Relaxed structures: TiTaV2Ge2

Superlattices of TiTaV2Ge2 and ZrTaV2Ge2 were built with (100) interfaces. Each has n planes of Ti and then n of Zr, and n was varied. Each stands free: its atoms and lattice relaxed, so the two kinds of layer share one in-plane lattice. The two pure crystals are given unstrained, in the same structure.

TiTaV2Ge2 (P4mm), relaxed in PBEsol (GPAW):
{"group": "P4mm", "cell": {"a": 3.558, "c": 7.04}, "sites": [["Ge", "1a", 0, 0, 0.3743], ["Ge", "1b", 0.5, 0.5, 0.8965], ["Ta", "1b", 0.5, 0.5, 0.2708], ["Ti", "1a", 0, 0, 0.9989], ["V", "2c", 0, 0.5, 0.6354]]}

ZrTiTa2V4Ge4 (Pmm2), 1 + 1 superlattice, relaxed in PBEsol (GPAW):
{"group": "Pmm2", "cell": {"a": 3.67, "b": 7.025, "c": 7.1}, "sites": [["Ge", "1a", 0, 0, 0.3827], ["Ge", "1b", 0, 0.5, 0.3721], ["Ge", "2h", 0.5, 0.2604, 0.8928], ["Ta", "2h", 0.5, 0.2505, 0.2733], ["Ti", "1b", 0, 0.5, 0.0001], ["V", "1c", 0.5, 0, 0.6344], ["V", "1d", 0.5, 0.5, 0.6273], ["V", "2g", 0, 0.2537, 0.6372], ["Zr", "1a", 0, 0, 0.9992]]}

ZrTiTa2V4Ge4 (Pmm2), 2 + 2 superlattice, relaxed in r2SCAN (VASP):
{"group": "Pmm2", "cell": {"a": 3.661, "b": 14.23, "c": 7.142}, "sites": [["Ge", "1c", 0.5, 0, 0.8889], ["Ge", "1d", 0.5, 0.5, 0.8934], ["Ge", "2g", 0, 0.1268, 0.3839], ["Ge", "2g", 0, 0.3768, 0.3719], ["Ge", "2h", 0.5, 0.2585, 0.8925], ["Ta", "1c", 0.5, 0, 0.2787], ["Ta", "1d", 0.5, 0.5, 0.2668], ["Ta", "2h", 0.5, 0.2524, 0.2735], ["Ti", "2g", 0, 0.3788, 0.9994], ["V", "1a", 0, 0, 0.636], ["V", "1b", 0, 0.5, 0.6359], ["V", "2g", 0, 0.2549, 0.6363], ["V", "2h", 0.5, 0.129, 0.6351], ["V", "2h", 0.5, 0.3785, 0.6286], ["Zr", "2g", 0, 0.1285, 0.0014]]}

ZrTiTa2V4Ge4 (Pmm2), 2 + 2 superlattice, relaxed in PBEsol (GPAW):
{"group": "Pmm2", "cell": {"a": 3.666, "b": 14.067, "c": 7.101}, "sites": [["Ge", "1c", 0.5, 0, 0.8902], ["Ge", "1d", 0.5, 0.5, 0.8935], ["Ge", "2g", 0, 0.1266, 0.3837], ["Ge", "2g", 0, 0.3767, 0.3714], ["Ge", "2h", 0.5, 0.2586, 0.8931], ["Ta", "1c", 0.5, 0, 0.2787], ["Ta", "1d", 0.5, 0.5, 0.2671], ["Ta", "2h", 0.5, 0.2521, 0.2737], ["Ti", "2g", 0, 0.3789, 0.9986], ["V", "1a", 0, 0, 0.6372], ["V", "1b", 0, 0.5, 0.6366], ["V", "2g", 0, 0.255, 0.6373], ["V", "2h", 0.5, 0.1289, 0.6347], ["V", "2h", 0.5, 0.3785, 0.6274], ["Zr", "2g", 0, 0.1287, 0.0008]]}

ZrTaV2Ge2 (P4mm), relaxed in PBEsol (GPAW):
{"group": "P4mm", "cell": {"a": 3.624, "c": 7.166}, "sites": [["Ge", "1a", 0, 0, 0.3812], ["Ge", "1b", 0.5, 0.5, 0.8874], ["Ta", "1b", 0.5, 0.5, 0.2754], ["V", "2c", 0, 0.5, 0.6331], ["Zr", "1a", 0, 0, 0.001]]}
